Relaxed structures: ThHf2O6

One point defect at a time was put into ThHf2O6: O vacancy; Hf interstitial; Li interstitial. The perfect cell has 27 atoms. Its lattice was held, and the atoms relaxed.

A neutral O vacancy in ThHf2O6 (P-31m), 27-atom cell, relaxed in r2SCAN:
26
Lattice="4.7133 -2.8851 -4.8563 -4.7133 -2.8851 -4.8563 0 5.274 -5.1291" pbc="T T T"
Hf -0.782 0.941 -12.371
O 0.709 0.016 -11.267
O -0.66 -2.693 -11.186
O -2.357 0.178 -11.25
Th 2.357 0.994 -9.928
O -0.681 -0.668 -8.561
O -2.357 1.916 -8.621
O 0.715 2.045 -8.606
O 3.998 2.045 -8.606
O 2.357 -0.85 -8.546
O 0.692 -3.398 -8.41
Hf -3.926 1.104 -7.507
Hf -0.787 1.104 -7.507
Hf 0.782 3.826 -7.515
Hf 0.781 -1.611 -7.387
O -2.357 0.335 -6.365
O -0.709 2.901 -6.411
O 0.66 0.192 -6.33
O -4.069 -2.528 -6.2
O -0.644 -2.528 -6.2
Th 2.357 1.124 -5.018
Th -2.357 -1.495 -4.898
O 0.681 2.217 -3.704
O -0.692 -0.513 -3.553
O 2.357 -0.651 -3.5
Hf -0.781 1.274 -2.531

A neutral O vacancy in ThHf2O6 (P-31m), 27-atom cell, relaxed in PBEsol:
26
Lattice="4.6957 -2.874 -4.8268 -4.6957 -2.874 -4.8268 0 5.2547 -5.0986" pbc="T T T"
Hf -0.779 0.937 -12.288
O 0.714 0.018 -11.191
O -2.348 0.167 -11.171
O -0.65 -2.678 -11.111
Th 2.348 0.995 -9.869
O -2.348 1.923 -8.579
O 0.719 2.038 -8.561
O 3.976 2.038 -8.561
O 2.348 -0.842 -8.503
O -0.682 -0.668 -8.519
O 0.695 -3.388 -8.357
Hf -3.91 1.1 -7.469
Hf -0.786 1.1 -7.469
Hf 0.779 3.811 -7.461
Hf 0.772 -1.603 -7.35
O -0.714 2.892 -6.364
O 0.65 0.196 -6.284
O -2.348 0.329 -6.327
O -4.054 -2.514 -6.152
O -0.641 -2.514 -6.152
Th 2.348 1.101 -4.995
Th -2.348 -1.483 -4.87
O 0.682 2.206 -3.692
O 2.348 -0.645 -3.475
O -0.695 -0.514 -3.531
Hf -0.772 1.271 -2.523

A neutral O vacancy in ThHf2O6 (P-31m), 27-atom cell, relaxed in r2SCAN+D3(BJ)-ATM:
26
Lattice="4.7088 -2.882 -4.841 -4.7088 -2.882 -4.841 0 5.2693 -5.1135" pbc="T T T"
Hf -0.781 0.941 -12.332
O 0.708 0.016 -11.229
O -2.354 0.181 -11.211
O -0.657 -2.691 -11.148
Th 2.354 1 -9.901
O -2.354 1.913 -8.598
O 0.714 2.045 -8.582
O 3.995 2.045 -8.582
O 2.354 -0.847 -8.522
O -0.679 -0.667 -8.537
O 0.69 -3.394 -8.386
Hf -3.922 1.103 -7.484
Hf -0.786 1.103 -7.484
Hf 0.781 3.823 -7.491
Hf 0.782 -1.609 -7.364
O -0.708 2.898 -6.388
O 0.657 0.191 -6.307
O -2.354 0.336 -6.344
O -4.068 -2.526 -6.176
O -0.641 -2.526 -6.176
Th 2.354 1.124 -5.002
Th -2.354 -1.493 -4.884
O 0.679 2.215 -3.696
O 2.354 -0.652 -3.491
O -0.69 -0.512 -3.545
Hf -0.782 1.273 -2.523

A neutral Hf interstitial in ThHf2O6 (P-31m), 27-atom cell, spin-polarized, relaxed in r2SCAN:
{"group": "R32", "cell": {"a": 9.427, "c": 14.85}, "sites": [["Hf", "3a", 0, 0, 0], ["Hf", "3b", 0, 0, 0.5], ["Hf", "6c", 0, 0, 0.3145], ["Hf", "9d", 0, 0.3323, 0], ["O", "18f", 0.0931, 0.2092, 0.4045], ["O", "18f", 0.0937, 0.2204, 0.7486], ["O", "18f", 0.0986, 0.2161, 0.0742], ["Th", "9e", 0, 0.6624, 0.5]]}

A neutral Hf interstitial in ThHf2O6 (P-31m), 27-atom cell, spin-polarized, relaxed in PBEsol:
{"group": "R32", "cell": {"a": 9.391, "c": 14.76}, "sites": [["Hf", "3a", 0, 0, 0], ["Hf", "3b", 0, 0, 0.5], ["Hf", "6c", 0, 0, 0.3149], ["Hf", "9d", 0, 0.3331, 0], ["O", "18f", 0.0941, 0.2205, 0.7489], ["O", "18f", 0.0954, 0.2103, 0.4061], ["O", "18f", 0.0991, 0.2168, 0.0746], ["Th", "9e", 0, 0.6612, 0.5]]}

A neutral Hf interstitial in ThHf2O6 (P-31m), 27-atom cell, spin-polarized, relaxed in r2SCAN+D3(BJ)-ATM:
{"group": "R32", "cell": {"a": 9.417, "c": 14.804}, "sites": [["Hf", "3a", 0, 0, 0], ["Hf", "3b", 0, 0, 0.5], ["Hf", "6c", 0, 0, 0.1858], ["Hf", "9e", 0, 0.3324, 0.5], ["O", "18f", 0.0933, 0.2093, 0.9044], ["O", "18f", 0.0933, 0.2204, 0.2489], ["O", "18f", 0.0986, 0.2161, 0.5743], ["Th", "9d", 0, 0.6625, 0]]}

A neutral Li interstitial in ThHf2O6 (P-31m), 27-atom cell, relaxed in r2SCAN:
{"group": "R32", "cell": {"a": 9.427, "c": 14.85}, "sites": [["Hf", "3a", 0, 0, 0], ["Hf", "6c", 0, 0, 0.3203], ["Hf", "9d", 0, 0.3346, 0], ["Li", "3b", 0, 0, 0.5], ["O", "18f", 0.0931, 0.2048, 0.4094], ["O", "18f", 0.0946, 0.2176, 0.7469], ["O", "18f", 0.1002, 0.2182, 0.074], ["Th", "9e", 0, 0.6652, 0.5]]}

A neutral Li interstitial in ThHf2O6 (P-31m), 27-atom cell, relaxed in PBEsol:
{"group": "R32", "cell": {"a": 9.391, "c": 14.76}, "sites": [["Hf", "3a", 0, 0, 0], ["Hf", "6c", 0, 0, 0.3196], ["Hf", "9d", 0, 0.3346, 0], ["Li", "3b", 0, 0, 0.5], ["O", "18f", 0.0936, 0.2048, 0.4095], ["O", "18f", 0.0952, 0.2182, 0.7476], ["O", "18f", 0.1008, 0.2186, 0.0745], ["Th", "9e", 0, 0.666, 0.5]]}

A neutral Li interstitial in ThHf2O6 (P-31m), 27-atom cell, relaxed in r2SCAN+D3(BJ)-ATM:
{"group": "R32", "cell": {"a": 9.417, "c": 14.804}, "sites": [["Hf", "3b", 0, 0, 0.5], ["Hf", "6c", 0, 0, 0.18], ["Hf", "9e", 0, 0.3347, 0.5], ["Li", "3a", 0, 0, 0], ["O", "18f", 0.0929, 0.2046, 0.9094], ["O", "18f", 0.0944, 0.2176, 0.2472], ["O", "18f", 0.1, 0.2181, 0.5742], ["Th", "9d", 0, 0.6654, 0]]}
